Relaxed structures: Pt

In pure Pt, a fraction x of the Pt atoms was replaced by Au. Every composition used one cell of 4 atoms, and the atoms and the lattice relaxed.

PtAu (P4/mmm), relaxed in r2SCAN (VASP):
{"group": "P4/mmm", "cell": {"a": 2.818, "c": 4.126}, "sites": [["Au", "1a", 0, 0, 0], ["Pt", "1d", 0.5, 0.5, 0.5]]}

PtAu (P4/mmm), relaxed in WC (GPAW):
{"group": "P4/mmm", "cell": {"a": 2.816, "c": 4.096}, "sites": [["Au", "1a", 0, 0, 0], ["Pt", "1d", 0.5, 0.5, 0.5]]}

PtAu3 (Pm-3m), relaxed in r2SCAN (VASP):
{"group": "Pm-3m", "cell": {"a": 4.077}, "sites": [["Au", "3d", 0, 0, 0.5], ["Pt", "1b", 0.5, 0.5, 0.5]]}
